Magnetic moments of BaV2Sb2O7 (R32)

The starting structure is that of BaSb2Al2O7 (R32), with Al replaced by V.

Method
VASP relaxed the atoms and the lattice in PBE+U, with PBE PAW potentials (O, V_pv, Sb, Ba_sv_GW), a 520 eV cutoff, Gaussian smearing of 0.05 eV, U = 3.25 eV on V d and 4×4×3 k-points along the computed cell's own vectors. r2SCAN was run once at that geometry, with no U, from the same starting spins. The spins are collinear and spin–orbit coupling is left out, so no moment has an orbital part. An atom's moment is the part within a sphere round it, so the atoms' moments needn't add up to the cell's. In a test, such moments on V to Ni lay typically 0.2 to 0.4 μB from measured ordered moments. In a test, a search of spin orders like the one below ended with antiparallel spins for three in four known antiferromagnets, and with parallel ones for seven in eight ferromagnets.

Computing times, on virtual CPUs of a shared server
Method | k-points | Work | Runs | Total CPU time
PBE+U (VASP) | 4×4×3 | 1 cell of 24 atoms, relaxed | 9 | 7.1 h
r2SCAN (VASP) | 4×4×3 | 1 cell of 24 atoms, fixed geometry | 1 | 1.9 h
A total includes any relaxation, mostly from another method's geometry, and further runs for band edges, spin states, other properties or references, whose cells and meshes can differ.

The PBE+U formation energy is against the pure elements, each relaxed by the same method but with no U on V. It includes the fitted corrections of Wang et al. (2021) that the Materials Project uses: −0.687 eV for each O and −1.700 eV for each V. In a test on known compounds, such values lay typically 0.05 eV per atom from measured enthalpies, and over 0.18 in one case of ten. It doesn't show whether the crystal is stable against other compounds.

Structure
The crystal is trigonal (R32). Its 24-atom cell in fractional coordinates:
a, b, c = 5.704, 9, 9.879 Å; α, β, γ = 79.46°, 90°, 71.52°
O 0.4672 0.7002 0.0189
O 0.9447 0.7002 0.9069
O 0.5378 0.7002 0.7241
O 0.1674 0.2998 0.9811
O 0.238 0.2998 0.2759
O 0 0 0
O 0.6449 0.2998 0.0931
O 0.9672 0.7002 0.5189
O 0.4447 0.7002 0.4069
O 0.0378 0.7002 0.2241
O 0.6674 0.2998 0.4811
O 0.738 0.2998 0.7759
O 0.5 0 0.5
O 0.1449 0.2998 0.5931
V 0.1114 0.7771 0.0372
V 0.8886 0.2229 0.9628
V 0.6115 0.7771 0.5372
V 0.3886 0.2229 0.4628
Sb 0.4123 0.1755 0.1374
Sb 0.5877 0.8245 0.8626
Sb 0.9123 0.1755 0.6374
Sb 0.0877 0.8245 0.3626
Ba 0.75 0.5 0.25
Ba 0.25 0.5 0.75

Spin moments in μB, in the same order of atoms:
PBE+U: 0.00 −0.01 0.00 0.00 0.00 0.00 0.01 0.00 0.01 0.00 0.00 0.00 0.00 −0.01 1.83 −1.83 −1.83 1.83 −0.01 0.01 0.01 −0.01 0.00 0.00
r2SCAN: 0.00 0.00 0.00 0.00 0.00 0.00 0.00 0.00 0.00 0.00 0.00 0.00 0.00 0.00 1.74 −1.74 −1.74 1.74 −0.01 0.01 0.01 −0.01 0.00 0.00

Results
Net spin moment of the 24-atom cell: PBE+U gives 0.00 μB, r2SCAN gives 0.00 μB
Formation energy: PBE+U gives −2.290 eV/atom
Volume: PBE+U gives 19.66 Å³ per atom

In PBE+U the state given has antiparallel spins that cancel, and a gap at the computed k-points. Its spins started with sizes of 3 μB on V. The cell was doubled to hold this order. The crystal was first relaxed from a start with parallel spins, and two other patterns of signs were then tried at that geometry. The lower lay 19 meV per atom of V below the first state, so it was relaxed in its turn and is the one given. The first had parallel spins, with a net moment of 8.00 μB for this cell. An order that wasn't tried may lie lower. The relaxation kept the symmetry of the atoms and their starting spins. Any distortions of under 0.02 Å were then averaged out.